Relaxed structures: Ga3As2Sb

In Ga3As2Sb, every As atom was replaced by N or P. Each began in the structure of Ga3As2Sb, and the atoms and the lattice relaxed within its symmetry.

Ga3As2Sb (P3m1), relaxed in PBEsol (VASP):
{"group": "P3m1", "cell": {"a": 4.102, "c": 20.282}, "sites": [["As", "1b", "1/3", "2/3", 0.4677], ["As", "1b", "1/3", "2/3", 0.7883], ["As", "1c", "2/3", "1/3", 0.628], ["As", "1c", "2/3", "1/3", 0.9487], ["Ga", "1b", "1/3", "2/3", 0.3469], ["Ga", "1b", "1/3", "2/3", 0.6665], ["Ga", "1b", "1/3", "2/3", 0.9868], ["Ga", "1c", "2/3", "1/3", 0.1673], ["Ga", "1c", "2/3", "1/3", 0.5063], ["Ga", "1c", "2/3", "1/3", 0.8267], ["Sb", "1b", "1/3", "2/3", 0.1178], ["Sb", "1c", "2/3", "1/3", 0.2969]]}

Ga3As2Sb (P3m1), relaxed in r2SCAN (GPAW):
{"group": "P3m1", "cell": {"a": 4.111, "c": 20.338}, "sites": [["As", "1b", "1/3", "2/3", 0.4672], ["As", "1b", "1/3", "2/3", 0.7883], ["As", "1c", "2/3", "1/3", 0.6278], ["As", "1c", "2/3", "1/3", 0.9489], ["Ga", "1b", "1/3", "2/3", 0.3461], ["Ga", "1b", "1/3", "2/3", 0.6666], ["Ga", "1b", "1/3", "2/3", 0.9875], ["Ga", "1c", "2/3", "1/3", 0.1673], ["Ga", "1c", "2/3", "1/3", 0.5062], ["Ga", "1c", "2/3", "1/3", 0.827], ["Sb", "1b", "1/3", "2/3", 0.1182], ["Sb", "1c", "2/3", "1/3", 0.2968]]}

Ga3N2Sb (P3m1), unstable to distortion according to a learned potential, relaxed in PBEsol (VASP):
{"group": "P3m1", "cell": {"a": 3.167, "c": 21.547}, "sites": [["Ga", "1b", "1/3", "2/3", 0.4342], ["Ga", "1b", "1/3", "2/3", 0.6773], ["Ga", "1b", "1/3", "2/3", 0.9197], ["Ga", "1c", "2/3", "1/3", 0.1746], ["Ga", "1c", "2/3", "1/3", 0.5568], ["Ga", "1c", "2/3", "1/3", 0.7979], ["N", "1b", "1/3", "2/3", 0.5273], ["N", "1b", "1/3", "2/3", 0.7681], ["N", "1c", "2/3", "1/3", 0.6476], ["N", "1c", "2/3", "1/3", 0.8887], ["Sb", "1b", "1/3", "2/3", 0.0461], ["Sb", "1c", "2/3", "1/3", 0.3098]]}

Ga3P2Sb (P3m1), relaxed in PBEsol (VASP):
{"group": "P3m1", "cell": {"a": 3.991, "c": 19.792}, "sites": [["Ga", "1b", "1/3", "2/3", 0.3543], ["Ga", "1b", "1/3", "2/3", 0.6667], ["Ga", "1b", "1/3", "2/3", 0.9797], ["Ga", "1c", "2/3", "1/3", 0.1678], ["Ga", "1c", "2/3", "1/3", 0.5099], ["Ga", "1c", "2/3", "1/3", 0.8235], ["P", "1b", "1/3", "2/3", 0.4728], ["P", "1b", "1/3", "2/3", 0.7867], ["P", "1c", "2/3", "1/3", 0.6297], ["P", "1c", "2/3", "1/3", 0.9437], ["Sb", "1b", "1/3", "2/3", 0.1136], ["Sb", "1c", "2/3", "1/3", 0.2996]]}

Ga3P2Sb (P3m1), relaxed in r2SCAN (GPAW):
{"group": "P3m1", "cell": {"a": 4.012, "c": 19.885}, "sites": [["Ga", "1b", "1/3", "2/3", 0.3524], ["Ga", "1b", "1/3", "2/3", 0.6667], ["Ga", "1b", "1/3", "2/3", 0.9815], ["Ga", "1c", "2/3", "1/3", 0.1675], ["Ga", "1c", "2/3", "1/3", 0.5093], ["Ga", "1c", "2/3", "1/3", 0.8241], ["P", "1b", "1/3", "2/3", 0.4716], ["P", "1b", "1/3", "2/3", 0.7869], ["P", "1c", "2/3", "1/3", 0.6293], ["P", "1c", "2/3", "1/3", 0.9445], ["Sb", "1b", "1/3", "2/3", 0.1148], ["Sb", "1c", "2/3", "1/3", 0.2992]]}

Ga3P2Sb (P3m1), held on the lattice of Ga3As2Sb, relaxed in PBEsol (VASP):
{"group": "P3m1", "cell": {"a": 4.102, "c": 20.282}, "sites": [["Ga", "1b", "1/3", "2/3", 0.3538], ["Ga", "1b", "1/3", "2/3", 0.6666], ["Ga", "1b", "1/3", "2/3", 0.98], ["Ga", "1c", "2/3", "1/3", 0.1676], ["Ga", "1c", "2/3", "1/3", 0.5098], ["Ga", "1c", "2/3", "1/3", 0.8234], ["P", "1b", "1/3", "2/3", 0.4723], ["P", "1b", "1/3", "2/3", 0.7863], ["P", "1c", "2/3", "1/3", 0.6293], ["P", "1c", "2/3", "1/3", 0.9436], ["Sb", "1b", "1/3", "2/3", 0.115], ["Sb", "1c", "2/3", "1/3", 0.3004]]}
